Relaxed structures: MgVGe

Films of MgVGe with (100) faces were cut to different thicknesses. Each has the bulk's composition, and bare surfaces. Indices refer to the conventional cell of the ordered crystal (P4/nmm). The in-plane lattice was held at the bulk's, and all atoms relaxed.

MgVGe (P4/nmm), relaxed in PBEsol:
{"group": "P4/nmm", "origin": 2, "cell": {"a": 3.805, "c": 6.787}, "sites": [["Ge", "2c", 0.25, 0.25, 0.2515], ["Mg", "2c", 0.25, 0.25, 0.6581], ["V", "2a", 0.25, 0.75, 0]]}

The (100) surface of MgVGe (P4/nmm), 3.8 Å film, relaxed in PBEsol:
6
Lattice="3.8052 0 0 0 6.7865 0 0 0 14.9026" pbc="T T F"
Mg 1.903 2.318 6.486
Ge 1.903 5.035 6.467
V 0 0.009 6.71
V 1.903 6.777 8.192
Ge 0 1.752 8.435
Mg 0 4.469 8.417

The (100) surface of MgVGe (P4/nmm), 5.7 Å film, spin-polarized, relaxed in PBEsol:
9
Lattice="3.8052 0 0 0 6.7865 0 0 0 16.8052" pbc="T T F"
Ge 1.903 5.134 6.39
Mg 1.903 2.333 6.469
V 0 6.68 6.739
Ge 0 1.812 8.403
Mg 0 4.452 8.403
V 1.903 6.775 8.403
V 0 6.68 10.066
Mg 1.903 2.333 10.336
Ge 1.903 5.134 10.416

The (100) surface of MgVGe (P4/nmm), 7.6 Å film, relaxed in PBEsol:
12
Lattice="3.8052 0 0 0 6.7865 0 0 0 18.7078" pbc="T T F"
Mg 1.903 2.249 6.41
Ge 1.903 5.132 6.427
V 0 6.639 6.757
Ge 0 1.777 8.348
Mg 0 4.434 8.428
V 1.903 6.759 8.491
V 0 0.027 10.216
Mg 1.903 2.353 10.28
Ge 1.903 5.01 10.359
V 1.903 0.148 11.951
Ge 0 1.654 12.281
Mg 0 4.538 12.298

The (100) surface of MgVGe (P4/nmm), 9.5 Å film, relaxed in PBEsol:
15
Lattice="3.8052 0 0 0 6.7865 0 0 0 20.6104" pbc="T T F"
Mg 1.903 2.284 6.445
Ge 1.903 5.161 6.433
V 0 6.681 6.759
Ge 0 1.782 8.386
Mg 0 4.453 8.41
V 1.903 6.778 8.487
V 0 0.045 10.305
Mg 1.903 2.341 10.305
Ge 1.903 5.03 10.305
V 1.903 6.778 12.123
Ge 0 1.782 12.224
Mg 0 4.453 12.2
V 0 6.681 13.852
Mg 1.903 2.284 14.165
Ge 1.903 5.161 14.178
